Relaxed structures from a DFT study of interstitial Si in WSe2 (P63/mmc)

They can include metastable forms and reference structures, such as a clean host or a free molecule. Learned potentials proposed many of the starting structures, and made any amorphous part.

A periodic cell (Se36SiW18), relaxed in DD-RSH-CAM:
55
Lattice="9.9001 0 0 4.95 8.5737 0 0 0 13.1509" pbc="T T T"
Se 4.959 0.946 1.736
Se 1.664 0.964 1.732
Se 8.261 0.954 1.739
Se 3.297 3.828 1.735
Se 6.61 3.819 1.726
Se 9.916 3.816 1.74
Se 4.955 6.681 1.739
Se 8.261 6.682 1.74
Se 11.479 6.631 1.905
W 3.314 1.912 3.381
W 6.6 1.897 3.382
W 9.895 1.902 3.388
W 4.946 4.765 3.382
W 8.251 4.761 3.384
W 6.597 7.616 3.388
W 9.854 7.639 3.448
W 13.197 7.617 3.41
W 11.542 4.71 3.45
Se 1.667 0.964 5.023
Se 8.258 0.961 5.043
Se 6.609 3.817 5.023
Se 4.959 6.673 5.043
Se 4.957 0.987 5.056
Se 3.333 3.803 5.056
Se 9.88 3.798 5.062
Se 8.227 6.659 5.061
Se 11.547 6.669 5.077
Se 6.526 1.926 8.008
Se 9.991 1.962 7.992
Se 4.933 4.688 8.008
Se 6.695 7.676 7.994
Se 3.32 1.92 8.104
Se 8.25 4.763 8.079
Se 11.576 4.831 8.138
Se 9.971 7.611 8.136
Se 13.214 7.63 8.153
W 8.284 1.175 9.596
W 5.15 6.587 9.596
W 1.666 0.966 9.716
W 6.571 3.793 9.701
W 9.931 3.806 9.712
W 8.256 6.701 9.713
W 4.973 0.96 9.759
W 3.317 3.839 9.759
W 11.565 6.682 9.884
Si 13.659 7.885 10.975
Se 8.232 4.75 11.347
Se 3.301 1.906 11.396
Se 6.636 1.907 11.374
Se 9.902 1.912 11.382
Se 11.515 4.66 11.414
Se 4.976 4.79 11.375
Se 6.609 7.622 11.381
Se 9.795 7.642 11.412
Se 12.454 7.189 12.551

A periodic cell (Se36SiW18), relaxed in r2SCAN+rVV10:
55
Lattice="9.9001 0 0 4.95 8.5737 0 0 0 13.1509" pbc="T T T"
Se 4.962 0.944 1.72
Se 1.664 0.961 1.718
Se 8.263 0.952 1.73
Se 3.299 3.826 1.721
Se 6.61 3.816 1.713
Se 9.915 3.813 1.727
Se 4.957 6.679 1.729
Se 8.261 6.68 1.725
Se 11.481 6.627 1.905
W 3.316 1.913 3.374
W 6.602 1.898 3.377
W 9.898 1.904 3.384
W 11.545 4.708 3.447
W 4.947 4.766 3.377
W 8.252 4.762 3.378
W 6.599 7.617 3.383
W 9.852 7.641 3.444
W 13.2 7.62 3.41
Se 1.669 0.961 5.025
Se 8.258 0.961 5.048
Se 6.609 3.814 5.025
Se 4.962 6.671 5.048
Se 4.957 0.984 5.058
Se 3.333 3.8 5.058
Se 9.879 3.796 5.065
Se 8.23 6.658 5.064
Se 11.547 6.666 5.083
Se 6.53 1.925 8.005
Se 9.996 1.959 7.99
Se 4.935 4.69 8.005
Se 6.687 7.669 7.991
Se 3.32 1.918 8.1
Se 8.251 4.763 8.075
Se 11.578 4.827 8.133
Se 9.97 7.61 8.133
Se 13.219 7.632 8.145
W 8.281 1.173 9.601
W 5.151 6.585 9.604
W 1.668 0.961 9.721
W 6.571 3.793 9.706
W 9.93 3.801 9.717
W 8.254 6.698 9.716
W 4.976 0.957 9.761
W 3.318 3.832 9.762
W 11.57 6.676 9.882
Si 13.647 7.885 10.974
Se 3.304 1.906 11.409
Se 6.634 1.908 11.388
Se 9.91 1.912 11.396
Se 11.517 4.661 11.424
Se 4.974 4.786 11.388
Se 8.233 4.752 11.361
Se 6.605 7.62 11.398
Se 9.797 7.639 11.42
Se 12.459 7.191 12.563

A periodic cell (Se36SiW18, charge -1, atomic moments summing to 0.8 μB), relaxed in r2SCAN+rVV10:
55
Lattice="9.9001 0 0 4.95 8.5737 0 0 0 13.1509" pbc="T T T"
Se 4.942 0.948 1.499
Se 1.656 0.955 1.484
Se 8.232 0.953 1.482
Se 3.309 3.822 1.495
Se 6.574 3.816 1.492
Se 9.895 3.832 1.478
Se 4.936 6.659 1.496
Se 8.258 6.687 1.473
Se 11.533 6.683 1.49
W 3.305 1.917 3.145
W 6.578 1.905 3.144
W 9.883 1.904 3.12
W 8.217 4.796 3.117
W 11.559 4.782 3.132
W 6.603 7.593 3.125
W 13.179 7.611 3.141
W 4.938 4.761 3.17
W 9.887 7.619 3.167
Se 1.675 0.912 4.734
Se 9.875 3.889 4.714
Se 8.223 0.941 4.765
Se 4.946 0.962 4.827
Se 3.287 3.817 4.831
Se 6.604 3.816 4.82
Se 4.946 6.68 4.818
Se 8.236 6.671 4.82
Se 11.55 6.674 4.825
Se 10.098 2.097 6.765
Se 3.266 1.882 8.381
Se 6.624 1.875 8.371
Se 8.269 4.737 8.376
Se 11.52 4.745 8.377
Se 4.944 4.757 8.367
Se 6.594 7.647 8.379
Se 9.884 7.606 8.383
Se 13.19 7.65 8.369
Si 9.874 1.839 8.83
W 4.946 0.973 10.032
W 3.286 3.8 10.021
W 6.612 3.787 10.02
W 8.215 6.644 10.033
W 4.942 6.689 10.021
W 11.57 6.653 10.032
W 1.755 0.898 10.144
W 8.143 0.889 10.14
W 9.907 3.906 10.123
Se 4.95 4.76 11.646
Se 3.348 1.936 11.737
Se 6.54 1.928 11.735
Se 9.894 1.894 11.712
Se 8.197 4.77 11.722
Se 11.592 4.777 11.728
Se 6.588 7.551 11.73
Se 9.889 7.608 11.658
Se 13.193 7.552 11.734
